Relaxed structures: InSb5Te9

One point defect at a time was put into InSb5Te9: Te vacancy (site 3 of 9); Sb-on-Te antisite (site 5 of 9); Sb interstitial. The perfect cell has 30 atoms. Its lattice was held, and the atoms relaxed.

InSb5Te9 (P1), relaxed in r2SCAN+D3(BJ):
30
Lattice="0 -8.5566 0 10.3789 -2.1392 0.0622 1.3362 2.1392 10.9928" pbc="T T T"
Te 0.009 -4.279 0.014
Te 0.009 0 0.014
Te 3.766 -6.418 0.822
Te 3.766 -2.139 0.822
Sb 8.531 -8.556 1.501
Sb 8.531 -4.278 1.501
Sb 2.251 -4.278 2.214
Sb 2.251 0 2.214
Te 7.067 -6.418 2.945
Te 7.067 -2.139 2.945
Te 10.768 -8.557 3.795
Te 10.768 -4.279 3.795
Te 4.244 -4.279 4.457
Te 4.244 -0.001 4.457
In 9.029 -6.417 5.153
In 9.029 -2.139 5.153
Sb 2.709 -6.418 5.88
Sb 2.709 -2.14 5.88
Te 7.607 -8.556 6.557
Te 7.607 -4.278 6.557
Te 11.26 -6.418 7.365
Te 11.26 -2.14 7.365
Te 4.672 -6.418 8.13
Te 4.672 -2.139 8.13
Sb 9.454 -8.556 8.825
Sb 9.454 -4.278 8.825
Sb 3.113 -4.278 9.537
Sb 3.113 0.001 9.537
Te 7.905 -6.417 10.252
Te 7.905 -2.139 10.252

InSb5Te9 (P1), relaxed in rVV10:
30
Lattice="0 -8.7765 0 10.2702 -2.1941 0.1084 1.3694 2.1941 11.2885" pbc="T T T"
Te 0.013 -4.389 0.014
Te 0.013 -0.001 0.014
Te 3.832 -6.584 0.845
Te 3.832 -2.195 0.845
Sb 8.397 -8.776 1.585
Sb 8.397 -4.388 1.585
Sb 2.292 -4.388 2.278
Sb 2.292 0 2.278
Te 6.896 -6.582 3.051
Te 6.896 -2.194 3.051
Te 10.673 -8.778 3.943
Te 10.673 -4.389 3.943
Te 4.321 -4.389 4.585
Te 4.321 -0.001 4.585
In 8.873 -6.581 5.332
In 8.873 -2.193 5.332
Sb 2.771 -6.582 6.039
Sb 2.771 -2.194 6.039
Te 7.442 -8.775 6.789
Te 7.442 -4.386 6.789
Te 11.178 -6.583 7.615
Te 11.178 -2.195 7.615
Te 4.767 -6.583 8.349
Te 4.767 -2.194 8.349
Sb 9.34 -8.776 9.104
Sb 9.34 -4.388 9.104
Sb 3.183 -4.387 9.785
Sb 3.183 0.001 9.785
Te 7.771 -6.582 10.57
Te 7.771 -2.194 10.57

A neutral Te vacancy (site 3 of 9) in InSb5Te9 (P1), 30-atom cell, relaxed in r2SCAN+D3(BJ):
29
Lattice="0 -8.5566 0 10.3789 -2.1392 0.0622 1.3362 2.1392 10.9928" pbc="T T T"
Te 0.02 -4.287 0.012
Te 3.847 -6.39 0.802
Te 3.818 -2.15 0.814
Sb 8.595 -8.655 1.449
Sb 8.53 -4.189 1.442
Sb 2.273 -8.535 2.137
Sb 2.234 -4.282 2.225
Te 7.225 -6.445 2.789
Te 7.044 -2.132 2.951
Te 0.449 -2.125 3.687
Te 10.802 -8.568 3.766
Te 4.167 0.01 4.344
Te 4.229 -4.276 4.475
In 9.098 -6.403 5.191
In 9.048 -2.153 5.186
Sb 2.56 -2.155 5.847
Sb 2.683 -6.401 5.865
Te 7.62 -8.561 6.649
Te 7.557 -4.28 6.574
Te 0.905 -4.278 7.333
Te 11.264 -2.14 7.386
Te 4.692 -6.434 8.098
Te 4.516 -2.133 8.277
Sb 9.437 -4.281 8.805
Sb 9.399 0.001 8.894
Sb 3.125 -4.335 9.622
Sb 3.114 0.063 9.594
Te 7.876 -6.411 10.27
Te 7.873 -2.147 10.272

A neutral Te vacancy (site 3 of 9) in InSb5Te9 (P1), 30-atom cell, relaxed in rVV10:
29
Lattice="0 -8.7765 0 10.2702 -2.1941 0.1084 1.3694 2.1941 11.2885" pbc="T T T"
Te 0.021 -4.396 0.009
Te 3.911 -6.571 0.827
Te 3.876 -2.2 0.838
Sb 8.379 -4.353 1.548
Sb 8.42 -8.814 1.555
Sb 2.357 -8.755 2.261
Sb 2.267 -4.398 2.284
Te 6.983 -6.597 2.933
Te 6.867 -2.195 3.037
Te 0.492 -2.182 3.782
Te 10.729 -8.791 3.909
Te 4.291 0.006 4.518
Te 4.307 -4.391 4.592
In 8.945 -6.559 5.398
In 8.889 -2.213 5.361
Sb 2.734 -6.56 6.028
Sb 2.619 -2.214 6
Te 7.352 -4.372 6.831
Te 7.392 -8.793 6.861
Te 0.941 -4.394 7.539
Te 0.916 -0.002 7.518
Te 4.795 -6.589 8.338
Te 4.688 -2.191 8.45
Sb 9.307 -4.379 9.082
Sb 9.25 0.001 9.117
Sb 3.235 -4.411 9.837
Sb 3.216 0.027 9.816
Te 7.748 -6.579 10.576
Te 7.747 -2.201 10.591

A neutral Sb-on-Te antisite (site 5 of 9) in InSb5Te9 (P1), 30-atom cell, relaxed in r2SCAN+D3(BJ):
30
Lattice="0 -8.5566 0 10.3789 -2.1392 0.0622 1.3362 2.1392 10.9928" pbc="T T T"
Te 0.065 -8.554 0.045
Te 0.041 -4.282 0.024
Te 3.75 -6.418 0.837
Te 3.769 -2.139 0.826
Sb 8.554 -8.561 1.495
Sb 8.522 -4.276 1.48
Sb 2.247 -4.291 2.231
Sb 2.212 0.017 2.204
Te 7.028 -6.407 2.869
Te 7.04 -2.149 2.889
Te 10.82 -8.556 3.793
Te 10.691 -4.281 3.871
Te 4.283 -4.271 4.468
Te 4.297 -0.011 4.476
In 8.914 -6.44 5.15
In 8.928 -2.111 5.179
Sb 2.791 -6.432 5.86
Sb 2.715 -2.126 5.912
Sb 7.545 -8.549 6.551
Te 7.566 -4.281 6.612
Te 0.925 -4.284 7.315
Te 0.922 0.002 7.315
Te 4.71 -2.128 8.141
Te 4.728 -6.429 8.157
Sb 9.36 -8.551 8.782
Sb 9.502 -4.283 8.773
Sb 3.106 -4.278 9.509
Sb 3.139 -0.001 9.53
Te 7.929 -6.417 10.248
Te 7.914 -2.139 10.227

A neutral Sb-on-Te antisite (site 5 of 9) in InSb5Te9 (P1), 30-atom cell, relaxed in rVV10:
30
Lattice="0 -8.7765 0 10.2702 -2.1941 0.1084 1.3694 2.1941 11.2885" pbc="T T T"
Te 0.074 -8.768 0.044
Te 0.046 -4.399 0.016
Te 3.818 -6.582 0.851
Te 3.837 -2.197 0.851
Sb 8.42 -8.776 1.575
Sb 8.38 -4.387 1.565
Sb 2.258 -8.763 2.257
Sb 2.291 -4.401 2.293
Te 6.865 -6.571 2.986
Te 6.88 -2.204 3.002
Te 10.726 -8.775 3.947
Te 10.604 -4.393 4.024
Te 4.35 -4.38 4.595
Te 4.368 -0.013 4.605
In 8.767 -6.605 5.33
In 8.786 -2.165 5.356
Sb 2.836 -6.598 6.012
Sb 2.758 -2.18 6.063
Sb 7.359 -8.77 6.798
Te 7.399 -4.389 6.839
Te 0.948 -4.395 7.528
Te 0.945 0.003 7.525
Te 4.814 -2.168 8.347
Te 4.83 -6.608 8.357
Sb 9.383 -4.395 9.053
Sb 9.246 0.004 9.075
Sb 3.173 -4.383 9.767
Sb 3.224 0 9.766
Te 7.79 -6.58 10.574
Te 7.777 -2.197 10.556

A neutral Sb interstitial in InSb5Te9 (P1), 30-atom cell, relaxed in r2SCAN+D3(BJ):
31
Lattice="0 -8.5566 0 10.3789 -2.1392 0.0622 1.3362 2.1392 10.9928" pbc="T T T"
Te 10.364 -6.442 0.121
Te 0.013 0.014 0.093
Te 3.812 -6.417 0.788
Te 3.656 -2.145 0.888
Sb 8.519 -4.294 1.623
Sb 8.497 -8.562 1.672
Sb 2.164 -4.364 2.235
Sb 2.236 -8.473 2.26
Te 6.957 -2.15 2.912
Te 7.009 -6.416 2.973
Te 0.482 -2.132 3.66
Te 10.787 -8.561 3.798
Te 4.297 -4.307 4.41
Te 4.31 0.024 4.457
In 8.991 -2.278 5.128
In 9.077 -6.272 5.191
Sb 2.771 -2.149 5.696
Sb 2.679 -6.398 5.786
Te 7.707 -8.548 6.521
Te 7.462 -4.281 6.656
Te 0.914 -0.021 7.232
Te 0.951 -4.253 7.272
Te 4.549 -6.378 8.127
Te 4.547 -2.167 8.118
Sb 9.8 -8.534 8.706
Sb 9.446 -4.275 8.713
Sb 6.307 0.017 9.099
Sb 2.839 -0.026 9.579
Sb 3.058 -4.278 9.699
Te 8.057 -6.378 10.268
Te 8.057 -2.185 10.264

A neutral Sb interstitial in InSb5Te9 (P1), 30-atom cell, relaxed in rVV10:
31
Lattice="0 -8.7765 0 10.2702 -2.1941 0.1084 1.3694 2.1941 11.2885" pbc="T T T"
Te 10.242 -6.602 0.189
Te 10.27 -2.187 0.214
Te 3.878 -6.583 0.814
Te 3.696 -2.202 0.941
Sb 8.355 -4.401 1.713
Sb 8.344 -8.786 1.764
Sb 2.293 -8.677 2.322
Sb 2.213 -4.483 2.298
Te 6.784 -2.208 3.032
Te 6.832 -6.582 3.084
Te 0.53 -2.182 3.731
Te 10.704 -8.787 3.937
Te 4.365 -4.422 4.543
Te 4.399 0.036 4.591
In 8.877 -2.375 5.297
In 8.973 -6.388 5.356
Sb 2.831 -2.19 5.834
Sb 2.732 -6.569 5.944
Te 7.621 -8.76 6.675
Te 7.298 -4.387 6.898
Te 0.948 -0.025 7.443
Te 0.999 -4.356 7.488
Te 4.591 -6.487 8.344
Te 4.576 -2.277 8.334
Sb 9.731 -8.739 8.947
Sb 9.333 -4.388 8.997
Sb 6.273 0.001 9.3
Sb 2.864 -0.035 9.863
Sb 3.077 -4.393 10.003
Te 7.941 -6.513 10.606
Te 7.933 -2.281 10.607
